Relaxed structures: InGa3As3Sb

In InGa3As3Sb, every Sb atom was replaced by P or Bi. Each began in the structure of InGa3As3Sb, and the atoms and the lattice relaxed within its symmetry.

InGa3As3Sb (R3m), relaxed in PBEsol (VASP):
{"group": "R3m", "cell": {"a": 4.142, "c": 41.196}, "sites": [["As", "3a", 0, 0, 0.3086], ["As", "3a", 0, 0, 0.5636], ["As", "3a", 0, 0, 0.8188], ["Ga", "3a", 0, 0, 0.2487], ["Ga", "3a", 0, 0, 0.5039], ["Ga", "3a", 0, 0, 0.9934], ["In", "3a", 0, 0, 0.7554], ["Sb", "3a", 0, 0, 0.0575]]}

InGa3As3P (R3m), relaxed in r2SCAN (VASP):
{"group": "R3m", "cell": {"a": 4.05, "c": 39.715}, "sites": [["As", "3a", 0, 0, 0.185], ["As", "3a", 0, 0, 0.4363], ["As", "3a", 0, 0, 0.6876], ["Ga", "3a", 0, 0, 0.0007], ["Ga", "3a", 0, 0, 0.4981], ["Ga", "3a", 0, 0, 0.7494], ["In", "3a", 0, 0, 0.2515], ["P", "3a", 0, 0, 0.9414]]}

InGa3As3P (R3m), relaxed in PBEsol (VASP):
{"group": "R3m", "cell": {"a": 4.042, "c": 39.631}, "sites": [["As", "3a", 0, 0, 0.1851], ["As", "3a", 0, 0, 0.4363], ["As", "3a", 0, 0, 0.6875], ["Ga", "3a", 0, 0, 0.0006], ["Ga", "3a", 0, 0, 0.4982], ["Ga", "3a", 0, 0, 0.7494], ["In", "3a", 0, 0, 0.2515], ["P", "3a", 0, 0, 0.9413]]}

InGa3As3Bi (R3m), relaxed in PBEsol (VASP):
{"group": "R3m", "cell": {"a": 4.146, "c": 42.107}, "sites": [["As", "3a", 0, 0, 0.307], ["As", "3a", 0, 0, 0.5635], ["As", "3a", 0, 0, 0.8202], ["Bi", "3a", 0, 0, 0.0566], ["Ga", "3a", 0, 0, 0.2482], ["Ga", "3a", 0, 0, 0.505], ["Ga", "3a", 0, 0, 0.9911], ["In", "3a", 0, 0, 0.7582]]}
